Computed properties of ZrW2C (P63/mmc)

The starting structure is that of Ti2AlC (P6_3/mmc), with Ti replaced by W and Al replaced by Zr.

Structure relaxed by r2SCAN in our DFT code. Relaxed separately: the hybrid HSE06 (our DFT code) and PBEsol (our DFT code).

Computing times, on virtual CPUs of a shared AMD EPYC server
Method | k-points | One run
r2SCAN (our DFT code) | 13×13×2 | 47 s on 1 CPU
r2SCAN (GPAW) | 13×13×2 | not given
PBEsol (our DFT code) | 13×13×2 | 23 s on 1 CPU
SCAN+rVV10 (VASP) | 13×13×2 | not given
r2SCAN+SOC (our DFT code) | 13×13×2 | 85 s on 1 CPU
HSE06 (our DFT code) | 11×11×2 | 29 s on 4 CPUs
HSE12s+SOC (our DFT code) | 11×11×2 | 86 s on 12 CPUs
One run is the wall time to compute the 8-atom cell from scratch, at fixed geometry with those k-points, plus any analysis of its bands, orbitals and charges, which differs between methods.

The formation energy's elemental references include diamond-cubic C. HSE06 tends to make a metal's bands too wide and its moments too large, so a GGA is often nearer to measurement. The density of states is a broadened average over interpolated bands, and can be 20% or more from the value at the Fermi level itself.

The crystal is hexagonal (P63/mmc). Its primitive cell in JSON:
{"lattice_angstrom": [[3.0625, 0.0, 0.0], [-1.5312, 2.6522, 0.0], [0.0, 0.0, 14.7577]], "species": ["C", "C", "Zr", "Zr", "W", "W", "W", "W"], "fractional": [[0.0, 0.0, 0.0], [0.0, 0.0, 0.5], [0.3333, 0.6667, 0.75], [0.6667, 0.3333, 0.25], [0.3333, 0.6667, 0.0801], [0.6667, 0.3333, 0.5801], [0.6667, 0.3333, 0.9199], [0.3333, 0.6667, 0.4199]]}

Property | Method and value
Formation energy (eV/atom) | r2SCAN gives 0.042, HSE06 gives 0.051, PBEsol gives 0.008
Volume per atom (Å³) | r2SCAN gives 14.98, HSE06 gives 14.84, PBEsol gives 14.73
Bulk modulus (GPa) | PBEsol gives 222
Density of states at E_F (states/eV per atom) | r2SCAN gives 0.69, HSE06 gives 0.57, PBEsol gives 0.73
Highest phonon at Γ (cm⁻¹) | HSE06 gives 680, PBEsol gives 672

It has no band gap in r2SCAN, and the states at the Fermi level are mainly W d and Zr d. It has none in HSE06 or HSE12s+SOC either.

At 0 K, HSE06 finds it unstable against strain. In r2SCAN it is unstable against its elements.